Relaxed structures: Ge5C3

In Ge5C3, every Ge atom was replaced by Si or Sn. Each began in the structure of Ge5C3, and the atoms and the lattice relaxed within its symmetry.

Si5C3 (P-43m), held on the lattice of Ge5C3, relaxed in PBEsol (VASP):
{"group": "P-43m", "cell": {"a": 4.854}, "sites": [["C", "3d", 0, 0, 0.5], ["Si", "1b", 0.5, 0.5, 0.5], ["Si", "4e", 0.231, 0.231, 0.769]]}
